Relaxed structures: Sc5Sb4S

In Sc5Sb4S, every S atom was replaced by O, Se or Te. Each began in the structure of Sc5Sb4S, and the atoms and the lattice relaxed within its symmetry.

Sc5Sb4O (Immm), unstable to distortion according to a learned potential, relaxed in PBEsol (VASP) (doubtful: it relaxed to a cell whose proportions differ from the given one's by over 8%):
{"group": "Immm", "cell": {"a": 3.574, "b": 5.748, "c": 20.918}, "sites": [["O", "2d", 0, 0.5, 0], ["Sb", "4j", 0, 0.5, 0.1831], ["Sb", "4j", 0, 0.5, 0.3974], ["Sc", "2a", 0, 0, 0], ["Sc", "4i", 0, 0, 0.2089], ["Sc", "4i", 0, 0, 0.4308]]}

Sc5Sb4Se (Immm), relaxed in PBEsol (VASP):
{"group": "Immm", "cell": {"a": 4.038, "b": 5.744, "c": 20.309}, "sites": [["Sb", "4j", 0, 0.5, 0.1965], ["Sb", "4j", 0, 0.5, 0.4], ["Sc", "2a", 0, 0, 0], ["Sc", "4i", 0, 0, 0.2016], ["Sc", "4i", 0, 0, 0.4059], ["Se", "2d", 0, 0.5, 0]]}

Sc5Sb4Te (Immm), relaxed in PBEsol (VASP):
{"group": "Immm", "cell": {"a": 4.111, "b": 5.806, "c": 20.533}, "sites": [["Sb", "4j", 0, 0.5, 0.2009], ["Sb", "4j", 0, 0.5, 0.4006], ["Sc", "2a", 0, 0, 0], ["Sc", "4i", 0, 0, 0.1993], ["Sc", "4i", 0, 0, 0.3963], ["Te", "2d", 0, 0.5, 0]]}

Sc5Sb4Se (Immm), held on the lattice of Sc5Sb4S, relaxed in r2SCAN (VASP):
{"group": "Immm", "cell": {"a": 4.046, "b": 5.798, "c": 20.466}, "sites": [["Sb", "4j", 0, 0.5, 0.1968], ["Sb", "4j", 0, 0.5, 0.4004], ["Sc", "2a", 0, 0, 0], ["Sc", "4i", 0, 0, 0.2013], ["Sc", "4i", 0, 0, 0.4049], ["Se", "2d", 0, 0.5, 0]]}

Sc5Sb4Se (Immm), held on the lattice of Sc5Sb4S, relaxed in PBEsol (VASP):
{"group": "Immm", "cell": {"a": 3.978, "b": 5.719, "c": 20.236}, "sites": [["Sb", "4j", 0, 0.5, 0.1964], ["Sb", "4j", 0, 0.5, 0.3999], ["Sc", "2a", 0, 0, 0], ["Sc", "4i", 0, 0, 0.2018], ["Sc", "4i", 0, 0, 0.4063], ["Se", "2d", 0, 0.5, 0]]}
